Relaxed structures from a DFT study of Sb on Be's site in BeO (P63mc)

They can include metastable forms and reference structures, such as a clean host or a free molecule. Learned potentials proposed many of the starting structures, and made any amorphous part.

A periodic cell (Be111O112Sb, charge -4, atomic moments summing to 0.6 μB), relaxed in r2SCAN:
224
Lattice="-1.3454 11.6517 -4.3705 -9.4179 6.991 4.3705 9.4179 -2.3303 8.741" pbc="T T T"
O -1.342 8.538 -2.712
O -2.706 10.835 -2.657
O 0.04 10.838 -2.674
O -4.09 13.191 -2.675
Be -1.336 10.103 -2.168
Be -2.729 12.403 -2.103
O -0.011 3.83 -0.862
O -1.417 5.656 -0.535
O -2.721 7.829 -0.529
O 0.012 7.818 -0.523
O -4.066 10.083 -0.528
O -1.341 10.11 -0.506
O 1.377 10.081 -0.515
O -5.419 12.418 -0.52
O -6.708 14.716 -0.526
O -2.818 12.358 -0.408
Be -0.022 6.228 -0.017
Be -2.712 6.264 0.008
Be 1.366 8.548 0.007
Be -4.058 8.556 0.01
Be -1.35 8.557 0.001
Be 0.03 10.849 0.041
Be -5.386 10.874 -0.003
Be -2.721 10.85 0.036
Be -6.736 13.187 0.015
Be -4.074 13.192 0.04
Be -8.051 15.483 0.02
Be -5.375 15.523 0.002
Be -1.271 3.564 0.053
Sb -0.013 1.558 0.153
O -6.676 8.594 1.559
O -4.026 8.561 1.646
O -8.012 10.903 1.557
O -5.359 10.893 1.646
O -1.347 13.202 1.64
O -4.045 3.883 1.656
O -1.373 3.922 1.714
O 1.356 3.944 1.695
O -5.391 6.205 1.651
O -2.716 6.243 1.669
O 0.001 6.236 1.662
O 2.72 6.244 1.675
O -1.34 8.549 1.656
O 1.356 8.552 1.661
O 4.044 8.567 1.654
O -2.687 10.858 1.683
O 0 10.856 1.686
O 2.679 10.887 1.653
O -9.413 13.204 1.657
O -6.718 13.21 1.661
O -4.053 13.22 1.682
O -8.059 15.507 1.674
O -5.383 15.539 1.653
Be -2.693 3.096 2.2
Be 2.678 3.114 2.2
Be -4.043 5.441 2.195
Be 4.047 5.438 2.193
Be -1.361 5.459 2.17
Be 1.356 5.469 2.19
Be -2.7 7.783 2.195
Be 0.005 7.775 2.182
Be 2.711 7.787 2.202
Be -6.72 10.103 2.156
Be -4.039 10.094 2.197
Be -1.346 10.095 2.199
Be 1.349 10.105 2.2
Be 4.054 10.112 2.225
Be -8.078 12.42 2.227
Be -5.383 12.431 2.206
Be -2.68 12.437 2.161
Be -0.014 12.439 2.16
Be -9.417 14.754 2.201
Be -6.717 14.753 2.203
Be -4.044 14.765 2.196
Be -8.053 17.074 2.192
Be 1.385 0.754 2.274
Be -0.003 3.156 2.269
Be -5.394 7.765 2.257
O 0.001 1.555 2.456
O -7.436 7.432 3.519
O 6.108 9.726 3.503
O 4.073 0.775 3.84
O 5.381 3.105 3.832
O -3.998 5.397 3.839
O 4.008 5.38 3.839
O -1.348 5.473 3.844
O 1.355 5.473 3.849
O 5.235 7.598 3.826
O -5.133 7.7 3.816
O -2.619 7.788 3.84
O 0.01 7.784 3.835
O 2.659 7.772 3.841
O -4.021 10.112 3.842
O -1.348 10.11 3.846
O 1.302 10.109 3.845
O -6.708 10.156 3.798
O -2.683 12.435 3.83
O -0.004 12.434 3.831
O -4.038 14.762 3.829
O -2.687 3.095 3.862
O 2.682 3.098 3.86
O -6.649 5.293 3.857
O 3.875 10.113 3.857
O -5.359 12.441 3.851
O -7.987 12.576 3.866
O -6.688 14.796 3.85
O 1.47 0.701 3.963
O 0.001 3.254 3.961
Be -0.002 1.552 4.159
Be -8.026 6.234 4.34
Be -5.365 6.227 4.343
Be 4.054 8.537 4.345
Be 5.379 10.838 4.339
Be -8.108 10.926 4.338
Be 4.051 -0.772 4.376
Be 2.727 1.539 4.404
Be 5.391 1.556 4.364
Be -1.356 3.923 4.397
Be 1.355 3.923 4.403
Be 4.025 3.865 4.374
Be -2.688 6.231 4.355
Be 0.002 6.228 4.361
Be 2.7 6.224 4.361
Be 5.358 6.178 4.373
Be -3.993 8.542 4.368
Be -1.321 8.557 4.369
Be 1.346 8.556 4.366
Be -7.109 8.668 4.437
Be 6.972 8.772 4.423
Be -5.385 10.868 4.367
Be -2.696 10.887 4.366
Be -0.015 10.89 4.369
Be 2.64 10.891 4.387
Be -4.024 13.21 4.379
Be -1.344 13.209 4.357
Be -6.685 13.252 4.394
Be -5.358 15.56 4.386
O -2.669 15.473 5.926
O 2.703 1.563 6.049
O 5.362 1.572 6.011
O -1.366 3.902 6.04
O 1.365 3.901 6.042
O 4.034 3.881 6.022
O 6.714 3.894 6.015
O -5.37 6.211 6.024
O -2.689 6.226 6.009
O 0.002 6.222 6.011
O 2.696 6.219 6.011
O 5.371 6.189 6.028
O 4.031 8.545 6.018
O -4.01 8.559 6.024
O -1.331 8.554 6.014
O 1.344 8.554 6.013
O -5.382 10.876 6.023
O -2.692 10.875 6.016
O -0.009 10.877 6.018
O 2.659 10.881 6.036
O -4.03 13.19 6.013
O -1.343 13.178 6.008
O 1.341 13.191 6.023
O -6.694 8.553 6.079
Be 6.723 0.788 6.525
Be 0 3.092 6.512
Be -4.037 5.444 6.543
Be -5.366 7.775 6.53
Be -2.686 7.779 6.537
Be 0.006 7.774 6.546
Be 2.702 7.775 6.532
Be 5.375 7.75 6.54
Be -1.343 14.753 6.525
Be 4.037 0.782 6.57
Be 2.699 3.109 6.564
Be 5.386 3.115 6.562
Be 8.079 3.097 6.629
Be -1.347 5.447 6.551
Be 1.352 5.446 6.552
Be 4.039 5.43 6.553
Be 6.723 5.439 6.565
Be -4.04 10.101 6.551
Be -1.349 10.108 6.55
Be 1.333 10.107 6.557
Be 4.012 10.093 6.559
Be -2.694 12.432 6.557
Be -0.001 12.429 6.565
Be 2.687 12.428 6.565
Be -4.021 14.779 6.624
O 4.012 0.794 8.217
O 6.667 0.782 8.166
O 0.002 3.096 8.157
O 2.693 3.107 8.197
O 5.359 3.124 8.21
O -4.028 5.444 8.186
O -1.345 5.444 8.179
O 1.348 5.442 8.179
O 4.03 5.429 8.19
O -2.69 7.781 8.161
O 0.001 7.778 8.175
O 2.695 7.775 8.16
O -1.349 10.107 8.186
O 1.332 10.103 8.193
O -2.689 12.405 8.204
O 0.001 12.4 8.215
O -1.312 14.708 8.167
Be 2.683 1.564 8.748
Be 5.385 1.563 8.738
Be -1.334 3.869 8.705
Be 1.339 3.871 8.705
Be -2.697 6.235 8.705
Be 0.003 6.22 8.726
Be 2.703 6.229 8.71
Be -1.36 8.556 8.709
Be 1.361 8.55 8.706
Be -1.35 13.207 8.738
Be 4.025 3.888 8.755
Be -2.69 10.873 8.751
Be -0.008 10.864 8.757
O 1.338 3.824 10.302
O 0.003 6.221 10.331
O -2.738 6.264 10.297
O -1.407 8.571 10.299
Be -1.415 5.396 10.854
Be 1.428 5.4 10.862
Be -0.001 7.859 10.855
Be 2.683 3.114 10.963

A periodic cell (Be51O52Sb, charge -3), relaxed in r2SCAN:
104
Lattice="6.7271 6.991 0 -2.6908 9.3213 0 4.0363 2.3303 8.741" pbc="T T T"
Be 1.315 3.806 0
Be 0.013 6.177 0.019
Be 2.721 6.235 0.015
Be 5.431 6.295 0.016
Be 1.316 8.547 0.018
Be -1.399 8.615 0.012
Be 4.112 8.552 0.003
Be 5.435 10.783 0.017
Be -0.123 10.876 0.018
Be 2.722 10.871 0.025
Be 1.332 13.183 0.015
Be 4.028 13.225 0.024
Sb 0.017 1.554 0.383
O 1.366 3.915 1.734
O 4.027 3.853 1.685
O 0.006 6.199 1.691
O 2.7 6.225 1.694
O 5.341 6.174 1.74
O -1.312 8.499 1.736
O 1.337 8.534 1.689
O 3.986 8.544 1.729
O 0.052 10.855 1.741
O 2.723 10.874 1.689
O 5.374 10.92 1.734
O 4.021 13.223 1.688
Be 2.685 3.088 2.221
Be 1.357 5.449 2.195
Be 4.019 5.407 2.211
Be 0.011 7.742 2.215
Be 2.676 7.773 2.213
Be 1.378 10.082 2.197
Be 4.061 10.094 2.224
Be 2.692 12.425 2.201
Be 5.374 12.448 2.209
Be 4.034 14.774 2.209
Be 5.318 7.742 2.301
Be -1.275 10.047 2.317
Be 6.726 10.176 2.323
O 6.748 8.553 2.458
O 1.343 5.468 3.835
O 1.385 10.066 3.836
O 4.047 14.773 3.844
O 2.686 3.091 3.876
O 4.015 5.406 3.866
O 0.017 7.738 3.878
O 2.675 7.775 3.865
O 4.062 10.09 3.876
O 2.691 12.422 3.851
O 5.375 12.455 3.859
O 5.266 7.715 3.967
O 8.184 7.684 3.969
O 6.712 10.235 3.977
Be 6.729 8.549 4.266
Be 1.339 3.935 4.398
Be 4.028 3.869 4.399
Be 2.669 6.229 4.363
Be 5.383 6.197 4.392
Be 1.348 8.526 4.408
Be 0.047 10.831 4.394
Be 2.706 10.839 4.359
Be 4.05 13.231 4.358
Be 6.726 13.199 4.408
Be 5.411 15.503 4.441
Be 4.008 8.537 4.458
Be 5.366 10.915 4.456
O 2.682 10.802 5.947
O 4.083 13.243 5.946
O 4.044 3.88 6.041
O 2.639 6.236 5.951
O 5.454 6.214 5.974
O 1.346 8.518 6.046
O 6.748 8.561 6.04
O 8.046 10.937 5.979
O 6.713 13.206 6.046
O 6.769 17.81 5.976
O 4.031 8.534 6.091
O 5.35 10.889 6.088
O 5.406 15.518 6.067
Be 2.769 12.378 6.442
Be 2.625 3.067 6.46
Be 4.044 5.522 6.458
Be 2.699 7.742 6.637
Be 5.411 7.76 6.608
Be 8.088 7.782 6.602
Be 1.353 10.077 6.56
Be 4.016 10.101 6.645
Be 6.74 10.106 6.608
Be 5.356 12.436 6.64
Be 8.07 12.442 6.563
Be 6.733 14.748 6.604
Be 4.052 14.752 6.563
O 4.039 5.977 7.882
O 8.965 9.84 7.889
O 3.161 12.144 7.867
O 6.751 5.425 8.194
O 8.073 12.452 8.194
O 6.731 14.755 8.246
O 8.061 17.068 8.193
O 8.058 7.689 8.253
O 2.634 7.821 8.268
O 5.455 7.812 8.255
O 4.045 10.014 8.271
O 6.66 10.127 8.254
O 5.464 12.448 8.27

A periodic cell (Be51O52Sb, charge -3), relaxed in r2SCAN:
104
Lattice="6.7271 6.991 0 -2.6908 9.3213 0 4.0363 2.3303 8.741" pbc="T T T"
Be 1.507 4.104 0.065
Be 5.257 11.026 0.069
O -1.341 8.518 1.641
O 1.345 8.531 1.641
O -0.018 10.849 1.649
O 2.665 10.87 1.647
O 1.431 3.942 1.745
O 4.044 3.877 1.656
O 0.005 6.189 1.667
O 5.381 6.225 1.653
O 2.734 6.25 1.66
O 4.044 8.556 1.674
O 4.007 13.237 1.655
O 5.292 10.945 1.767
Be 0.002 7.736 2.148
Be 1.329 10.084 2.15
Be 2.684 3.08 2.179
Be 4.044 5.437 2.176
Be 1.368 5.464 2.205
Be 2.706 7.787 2.175
Be -1.334 10.061 2.243
Be 4.027 10.096 2.207
Be 6.715 10.098 2.198
Be 2.698 12.416 2.161
Be 5.368 12.456 2.209
Be 4.03 14.779 2.176
Be 5.352 7.758 2.275
O 6.723 8.482 2.316
O 2.675 3.05 3.803
O 4.026 5.392 3.818
O 1.355 5.458 3.845
O -0.001 7.734 3.814
O 2.671 7.766 3.831
O 1.368 10.069 3.796
O 2.721 12.384 3.783
O 4.028 14.754 3.824
O 5.263 7.689 3.932
O 4.044 10.063 3.856
O 6.722 10.203 3.898
O 5.373 12.45 3.857
O 5.491 16.991 3.9
Be 6.735 8.53 4.125
Be 4.035 3.801 4.271
Be 1.326 8.524 4.35
Be 2.703 10.825 4.346
Be 1.348 3.895 4.368
Be 2.687 6.215 4.36
Be 5.363 6.183 4.397
Be 4.011 8.513 4.428
Be 0.027 10.822 4.365
Be 5.378 10.883 4.398
Be 4.034 13.203 4.362
Be 6.726 13.198 4.379
Be 5.393 15.498 4.392
O 4.053 3.704 5.817
O 2.685 6.213 5.972
O 5.387 6.179 6.006
O 1.303 8.521 5.97
O 6.774 8.556 5.951
O 2.698 10.766 5.951
O 5.369 10.864 6.042
O 8.092 10.893 5.991
O 4.036 13.196 5.981
O 6.71 13.197 6.009
O 5.367 15.5 6.017
O 6.743 17.797 5.967
O 4.032 8.503 6.056
Be 4.025 5.282 6.388
Be 2.682 3.038 6.486
Be 5.458 7.771 6.549
Be 8.073 7.755 6.524
Be 1.342 10.063 6.537
Be 6.758 10.093 6.539
Be 2.723 12.323 6.495
Be 2.651 7.752 6.58
Be 4.043 10.041 6.594
Be 5.361 12.417 6.577
Be 8.087 12.437 6.57
Be 4.007 14.738 6.579
Be 6.704 14.742 6.557
O 9.248 9.873 8.044
O 2.941 12.105 8.018
O 2.419 7.918 8.14
O 5.701 7.941 8.128
O 6.787 5.474 8.202
O 8.128 7.726 8.203
O 4.09 9.954 8.214
O 6.78 10.188 8.195
O 5.366 12.427 8.206
O 7.941 12.529 8.177
O 6.663 14.772 8.204
O 8.053 17.097 8.186
Sb 3.997 4.533 8.52
O 4.07 6.649 8.533
Be 4.068 8.287 8.684
Be 9.431 8.521 8.711
Be 6.878 8.665 8.715
Be 2.749 10.758 8.699
Be 5.387 10.843 8.705
Be 8.212 10.97 8.715
Be 3.896 13.186 8.71
Be 6.65 13.218 8.724
Be 5.38 15.54 8.728
Be 7.961 15.599 8.732

A periodic cell (Be51O52Sb, charge -2, atomic moments summing to 0.6 μB), relaxed in r2SCAN:
104
Lattice="6.7271 6.991 0 -2.6908 9.3213 0 4.0363 2.3303 8.741" pbc="T T T"
Sb 0.07 1.485 0.54
O 4.036 3.845 1.639
O 0.033 6.169 1.637
O 2.707 6.197 1.641
O -1.262 8.385 1.643
O 1.344 8.51 1.632
O 3.94 8.519 1.634
O 0.166 10.836 1.646
O 2.755 10.858 1.643
O 5.359 10.971 1.643
O 4.007 13.222 1.635
O 1.355 3.885 1.673
O 5.34 6.19 1.671
Be -1.144 9.952 2.096
Be 2.692 3.063 2.172
Be 1.374 5.424 2.169
Be 4.026 5.386 2.181
Be 0.043 7.692 2.179
Be 2.657 7.747 2.163
Be 1.438 10.061 2.168
Be 4.094 10.07 2.174
Be 2.697 12.407 2.17
Be 5.362 12.474 2.159
Be 4.031 14.768 2.162
Be 5.161 7.727 2.362
Be 6.65 10.294 2.365
O 6.247 8.815 2.509
O 2.688 3.079 3.824
O 4.009 5.366 3.831
O 1.367 5.477 3.81
O 0.008 7.747 3.829
O 8.109 7.719 3.759
O 2.657 7.767 3.82
O 1.376 10.063 3.803
O 4.069 10.076 3.837
O 2.695 12.404 3.821
O 5.371 12.464 3.814
O 4.032 14.755 3.803
O 5.188 7.612 3.985
O 6.757 10.328 3.988
Be 6.669 8.571 4.075
Be 2.691 6.222 4.344
Be -0.002 10.832 4.315
Be 2.708 10.836 4.335
Be 4.044 13.215 4.332
Be 5.378 15.527 4.342
Be 4.026 3.84 4.374
Be 1.384 3.95 4.399
Be 5.358 6.133 4.395
Be 1.337 8.526 4.363
Be 3.987 8.518 4.427
Be 5.37 10.926 4.42
Be 6.734 13.201 4.361
O 2.684 10.821 5.95
O 4.071 13.206 5.949
O 6.734 17.801 5.923
O 4.041 3.86 6.026
O 2.671 6.229 5.952
O 5.44 6.174 5.986
O 1.339 8.523 6.005
O 6.737 8.546 5.972
O 5.352 10.885 6.043
O 8.087 10.916 5.994
O 6.732 13.196 6.002
O 5.39 15.514 5.989
O 4.021 8.534 6.051
Be 2.648 3.048 6.492
Be 4.048 5.486 6.505
Be 5.416 7.755 6.522
Be 8.058 7.761 6.513
Be 1.335 10.081 6.515
Be 6.741 10.084 6.521
Be 2.736 12.387 6.463
Be 8.095 12.431 6.54
Be 4.05 14.732 6.531
Be 6.726 14.746 6.54
Be 2.688 7.753 6.574
Be 4.028 10.083 6.564
Be 5.392 12.425 6.556
O 4.071 5.906 7.965
O 9.048 9.806 7.961
O 2.993 12.239 7.977
O 6.735 5.391 8.181
O 8.039 7.65 8.188
O 2.642 7.827 8.207
O 5.455 7.821 8.193
O 4.058 10.033 8.195
O 6.677 10.103 8.179
O 5.465 12.419 8.195
O 8.105 12.427 8.174
O 6.73 14.734 8.192
O 8.059 17.081 8.17
Be 5.393 6.254 8.696
Be 4.059 8.509 8.711
Be 9.361 8.488 8.699
Be 6.759 8.555 8.706
Be 2.726 10.822 8.702
Be 8.094 10.834 8.687
Be 5.383 10.851 8.711
Be 4.096 13.157 8.706
Be 6.783 13.182 8.728
Be 9.458 13.211 8.71
Be 5.367 15.479 8.724
Be 8.055 15.548 8.722

A periodic cell (Be51O52Sb, charge -4, atomic moments summing to 0.6 μB), relaxed in r2SCAN:
104
Lattice="6.7271 6.991 0 -2.6908 9.3213 0 4.0363 2.3303 8.741" pbc="T T T"
Be 1.435 4.002 0.02
Be 5.357 10.778 0.078
O -0.006 6.162 1.646
O -1.352 8.506 1.636
O 1.323 8.519 1.65
O 2.681 10.863 1.649
O 1.391 3.942 1.694
O 4.025 3.863 1.659
O 2.725 6.242 1.675
O 5.353 6.215 1.663
O 4.003 8.545 1.69
O 0.003 10.842 1.654
O 5.299 10.941 1.734
O 3.987 13.243 1.657
Be -0.018 7.723 2.141
Be 2.664 3.076 2.167
Be 4.029 5.421 2.199
Be 1.361 5.459 2.186
Be 2.681 7.773 2.194
Be -1.366 10.073 2.183
Be 1.332 10.076 2.153
Be 4.027 10.087 2.207
Be 6.695 10.104 2.16
Be 2.684 12.412 2.166
Be 5.351 12.456 2.182
Be 4.009 14.784 2.177
Be 5.33 7.752 2.269
O 6.689 8.514 2.438
O 2.642 3.053 3.784
O 4.01 5.376 3.845
O 1.354 5.467 3.834
O -0.011 7.719 3.812
O 1.363 10.06 3.791
O 4.046 10.061 3.848
O 2.715 12.38 3.775
O 5.361 12.454 3.836
O 4.008 14.762 3.826
O 2.656 7.756 3.851
O 6.706 10.239 3.909
O 5.488 16.974 3.89
O 5.228 7.667 3.95
Be 6.723 8.536 4.111
Be 4.017 3.785 4.322
Be 2.694 10.82 4.34
Be 4.022 13.208 4.344
Be 1.332 3.907 4.361
Be 2.694 6.197 4.402
Be 5.33 6.165 4.436
Be 1.315 8.516 4.355
Be 3.997 8.51 4.444
Be 0.011 10.817 4.355
Be 5.367 10.895 4.404
Be 6.717 13.188 4.375
Be 5.381 15.493 4.388
O 4.038 3.58 5.826
O 2.691 10.727 5.929
O 4.046 13.204 5.943
O 2.674 6.228 6.02
O 5.392 6.196 6.046
O 1.29 8.514 5.979
O 6.759 8.559 5.978
O 5.353 10.87 6.047
O 8.065 10.911 5.965
O 6.706 13.193 6.009
O 5.356 15.489 6.018
O 6.715 17.761 5.951
O 4.029 8.509 6.069
Be 2.67 3.042 6.46
Be 8.062 7.748 6.54
Be 1.325 10.07 6.519
Be 2.706 12.328 6.46
Be 2.633 7.774 6.617
Be 5.457 7.785 6.575
Be 4.025 10.057 6.607
Be 6.749 10.097 6.55
Be 5.346 12.415 6.592
Be 8.083 12.428 6.558
Be 4.002 14.717 6.563
Be 6.694 14.737 6.561
Be 4.03 5.623 6.828
O 8.982 9.805 7.947
O 3.183 12.019 7.896
O 6.767 5.426 8.188
O 4.04 6.545 8.172
O 8.101 7.67 8.219
O 2.441 7.948 8.18
O 5.667 7.9 8.187
O 4.082 9.908 8.231
O 6.697 10.179 8.21
O 5.438 12.439 8.223
O 7.995 12.492 8.174
O 6.672 14.762 8.208
O 8.033 17.128 8.169
Be 4.03 8.297 8.642
Sb 4.026 4.184 8.673
Be 9.398 8.542 8.703
Be 6.861 8.642 8.729
Be 2.74 10.779 8.681
Be 5.352 10.844 8.712
Be 8.147 10.925 8.709
Be 3.933 13.156 8.699
Be 6.708 13.214 8.73
Be 5.358 15.505 8.734
Be 7.961 15.612 8.737

A periodic cell (Be51O52Sb, charge +3), relaxed in HSE06:
104
Lattice="6.7271 6.991 0 -2.6908 9.3213 0 4.0363 2.3303 8.741" pbc="T T T"
Be 1.451 4.015 0.044
Be 5.307 6.059 0.044
Be 0.013 6.212 0.004
Be 2.682 6.233 0.003
Be -1.288 8.383 0.047
Be 1.332 8.532 0.004
Be 3.866 8.576 0.047
Be 0.171 10.883 0.044
Be 2.713 10.883 0.002
Be 5.282 11.02 0.047
Be 1.343 13.178 0.007
Be 4.016 13.22 0.003
O 0.001 6.213 1.649
O 1.34 8.545 1.649
O 2.702 10.872 1.648
O 4.033 13.214 1.648
O 1.347 3.889 1.656
O 4.029 3.875 1.681
O 2.69 6.222 1.651
O 5.371 6.21 1.656
O -1.345 8.536 1.654
O 4.028 8.548 1.654
O 6.725 8.545 1.694
O 0.006 10.867 1.656
O 5.379 10.888 1.655
Be 2.675 3.093 2.182
Be 1.343 5.466 2.198
Be 4.013 5.45 2.173
Be 0.017 7.752 2.206
Be 2.666 7.769 2.203
Be 1.372 10.081 2.197
Be 4.033 10.104 2.21
Be 2.717 12.412 2.161
Be 5.383 12.456 2.202
Be 4.037 14.749 2.206
Be 5.287 7.722 2.252
Be -1.258 10.036 2.253
Be 6.72 10.206 2.252
O 2.69 3.105 3.849
O 1.344 5.441 3.83
O 4.034 5.434 3.847
O 0 7.767 3.839
O 2.688 7.771 3.835
O 5.379 7.765 3.839
O 8.074 7.762 3.84
O 1.346 10.094 3.83
O 4.038 10.097 3.836
O 6.726 10.103 3.838
O 2.691 12.427 3.844
O 5.383 12.431 3.834
O 4.038 14.759 3.833
Be 4.039 3.881 4.02
Be 1.327 3.907 4.361
Be 2.666 6.233 4.353
Be 5.405 6.217 4.361
Be 1.34 8.541 4.372
Be 4.026 8.548 4.378
Be 6.727 8.547 4.379
Be 0.007 10.848 4.362
Be 2.69 10.847 4.351
Be 5.369 10.883 4.378
Be 4.06 13.215 4.352
Be 6.726 13.211 4.372
Be 5.387 15.521 4.38
O 2.679 6.231 6.003
O 5.398 6.224 6.005
O 4.038 8.538 6.019
O 9.408 8.527 6.005
O 1.337 8.553 6.023
O 6.732 8.551 6.018
O 2.69 10.856 6.001
O 5.372 10.878 6.019
O 8.055 10.886 6.003
O 4.055 13.208 6.004
O 6.737 13.208 6.023
O 5.377 15.525 6.026
O 4.034 3.884 6.431
Be 4.036 5.577 6.428
Be 9.295 10.03 6.429
Be 2.81 12.357 6.425
Be 8.05 7.739 6.546
Be 2.677 7.801 6.543
Be 5.392 7.794 6.543
Be 1.34 10.087 6.536
Be 4.05 10.075 6.542
Be 6.697 10.1 6.543
Be 5.416 12.424 6.543
Be 8.066 12.442 6.536
Be 4.049 14.756 6.538
Be 6.727 14.758 6.551
O 6.699 5.405 8.221
O 4.038 5.716 8.19
O 8.036 7.715 8.212
O 2.664 7.823 8.204
O 5.403 7.801 8.201
O 9.174 9.959 8.19
O 4.053 10.063 8.199
O 6.687 10.1 8.2
O 2.929 12.287 8.189
O 5.442 12.422 8.205
O 8.115 12.419 8.213
O 6.724 14.759 8.217
O 8.059 17.131 8.214
Sb 4.039 3.884 8.519

A periodic cell (Be51O52Sb, charge +2, net moment 1 μB), relaxed in HSE06:
104
Lattice="6.7271 6.991 0 -2.6908 9.3213 0 4.0363 2.3303 8.741" pbc="T T T"
Be 1.427 4.004 0.014
Be 5.307 6.094 0.015
Be 2.689 6.234 0.001
Be -1.287 8.419 0.009
Be 3.896 8.57 0.012
Be 0.148 10.877 0.013
Be 2.717 10.893 0.002
Be 5.306 11.011 0.012
Be 1.34 13.183 0.004
Be 4.013 13.23 0.003
O 1.339 3.885 1.648
O -0.001 6.221 1.643
O 5.37 6.226 1.649
O 4.039 8.55 1.642
O -1.347 8.559 1.64
O 1.342 8.551 1.642
O -0.007 10.872 1.647
O 2.701 10.883 1.649
O 5.39 10.886 1.642
O 4.028 13.221 1.649
O 4.027 3.88 1.655
O 2.692 6.222 1.65
O 6.72 8.551 1.928
Be 2.693 3.111 2.199
Be 4.017 5.429 2.194
Be 1.344 5.464 2.187
Be 0.012 7.764 2.192
Be 2.673 7.772 2.189
Be 1.365 10.093 2.186
Be 4.036 10.11 2.195
Be 2.69 12.434 2.188
Be 5.379 12.457 2.189
Be 4.034 14.763 2.192
Be 5.294 7.73 2.292
Be -1.268 10.053 2.294
Be 6.721 10.201 2.293
O 1.343 5.449 3.819
O 4.034 5.434 3.849
O -0.001 7.772 3.829
O 2.687 7.78 3.824
O 1.346 10.099 3.819
O 4.043 10.1 3.827
O 2.686 12.436 3.847
O 5.383 12.437 3.823
O 4.039 14.771 3.823
O 2.69 3.112 3.852
O 5.358 7.764 3.879
O 8.09 7.757 3.88
O 6.723 10.13 3.879
Be 4.036 3.886 4.335
Be 2.673 6.236 4.342
Be 2.692 10.86 4.339
Be 4.052 13.22 4.339
Be 1.338 3.914 4.368
Be 5.394 6.214 4.367
Be 1.339 8.548 4.362
Be 4.019 8.554 4.386
Be 6.726 8.554 4.389
Be 0.014 10.863 4.368
Be 5.365 10.896 4.385
Be 6.727 13.215 4.362
Be 5.388 15.522 4.387
O 2.673 6.244 5.985
O 5.404 6.23 5.999
O 4.033 8.547 6.023
O 9.413 8.529 6
O 1.335 8.557 6.013
O 6.731 8.557 6.024
O 2.691 10.852 5.982
O 5.369 10.887 6.023
O 8.053 10.899 6
O 4.063 13.217 5.983
O 6.735 13.215 6.012
O 5.379 15.528 6.026
O 4.037 3.89 6.124
Be 2.606 3.067 6.425
Be 4.033 5.544 6.417
Be 2.78 12.38 6.407
Be 8.058 7.75 6.543
Be 2.675 7.8 6.538
Be 5.39 7.792 6.542
Be 1.341 10.096 6.53
Be 4.043 10.087 6.541
Be 6.705 10.109 6.541
Be 5.409 12.436 6.538
Be 8.07 12.449 6.53
Be 4.044 14.758 6.534
Be 6.728 14.763 6.549
O 4.032 5.74 8.099
O 9.167 9.963 8.108
O 2.957 12.276 8.088
O 6.704 5.414 8.208
O 8.037 7.719 8.204
O 2.658 7.834 8.2
O 5.406 7.811 8.2
O 4.058 10.062 8.197
O 6.684 10.107 8.199
O 5.45 12.432 8.201
O 8.105 12.434 8.204
O 6.726 14.766 8.209
O 8.06 17.127 8.205
Sb 4.05 3.888 8.699
Be 4.047 8.545 8.739
Be 5.371 10.872 8.738

A periodic cell (Be51O52Sb, charge +1), relaxed in HSE06:
104
Lattice="6.7271 6.991 0 -2.6908 9.3213 0 4.0363 2.3303 8.741" pbc="T T T"
Sb 0.034 1.558 0.003
Be 2.73 10.89 0.001
Be 1.331 13.176 0
Be 4.009 13.242 0.001
O 1.331 3.882 1.646
O -0.003 6.22 1.641
O 2.691 6.222 1.648
O 5.366 6.232 1.648
O 4.043 8.548 1.642
O -1.347 8.566 1.637
O 1.341 8.55 1.64
O -0.012 10.868 1.645
O 2.704 10.883 1.649
O 5.395 10.885 1.641
O 4.026 13.225 1.648
O 4.024 3.878 1.652
O 6.712 8.551 2.096
Be 2.684 3.106 2.19
Be 4.021 5.431 2.189
Be 1.341 5.455 2.179
Be 0.005 7.769 2.183
Be 2.68 7.775 2.182
Be 1.358 10.096 2.178
Be 4.045 10.106 2.186
Be 2.688 12.436 2.185
Be 5.378 12.45 2.182
Be 4.032 14.775 2.18
Be 5.317 7.746 2.319
Be -1.299 10.07 2.317
Be 6.719 10.168 2.319
O 2.687 3.11 3.847
O 4.031 5.429 3.843
O 1.344 5.452 3.813
O -0.001 7.767 3.825
O 2.681 7.783 3.82
O 1.349 10.099 3.812
O 4.046 10.099 3.825
O 2.685 12.436 3.839
O 5.38 12.441 3.819
O 4.039 14.775 3.816
O 8.11 7.743 3.913
O 5.33 7.751 3.916
O 6.721 10.159 3.915
Be 2.676 6.236 4.338
Be 2.694 10.861 4.334
Be 4.049 13.224 4.334
Be 1.342 3.92 4.376
Be 4.033 3.884 4.36
Be 5.386 6.207 4.374
Be 1.336 8.55 4.358
Be 4.011 8.552 4.395
Be 6.724 8.554 4.37
Be 0.019 10.864 4.375
Be 5.364 10.902 4.394
Be 6.728 13.213 4.358
Be 5.39 15.518 4.393
O 2.667 6.248 5.971
O 5.411 6.226 5.995
O 4.028 8.546 6.03
O 9.419 8.526 5.997
O 1.333 8.556 6.008
O 6.732 8.559 6.022
O 2.691 10.842 5.965
O 5.363 10.891 6.03
O 8.055 10.906 5.999
O 4.07 13.222 5.966
O 6.735 13.215 6.008
O 5.38 15.523 6.03
O 4.039 3.89 6.099
Be 4.031 5.549 6.443
Be 2.789 12.374 6.428
Be 2.607 3.067 6.455
Be 2.671 7.798 6.543
Be 5.392 7.788 6.541
Be 8.06 7.752 6.542
Be 1.343 10.1 6.53
Be 4.038 10.088 6.548
Be 6.708 10.11 6.541
Be 5.406 12.44 6.543
Be 8.074 12.45 6.532
Be 4.041 14.753 6.536
Be 6.728 14.762 6.551
O 3.027 12.234 8.029
O 4.024 5.804 8.054
O 9.123 9.938 8.073
O 6.701 5.408 8.203
O 8.032 7.706 8.203
O 2.646 7.848 8.2
O 5.414 7.818 8.2
O 4.066 10.045 8.2
O 6.676 10.108 8.198
O 5.471 12.435 8.202
O 8.109 12.436 8.2
O 6.726 14.766 8.208
O 8.06 17.131 8.199
Be 5.431 6.324 8.732
Be 4.046 8.541 8.735
Be 9.335 8.454 8.736
Be 6.727 8.564 8.736
Be 2.761 10.778 8.727
Be 5.373 10.872 8.733
Be 7.956 10.881 8.734
Be 4.166 13.181 8.73
Be 9.369 13.337 8.733
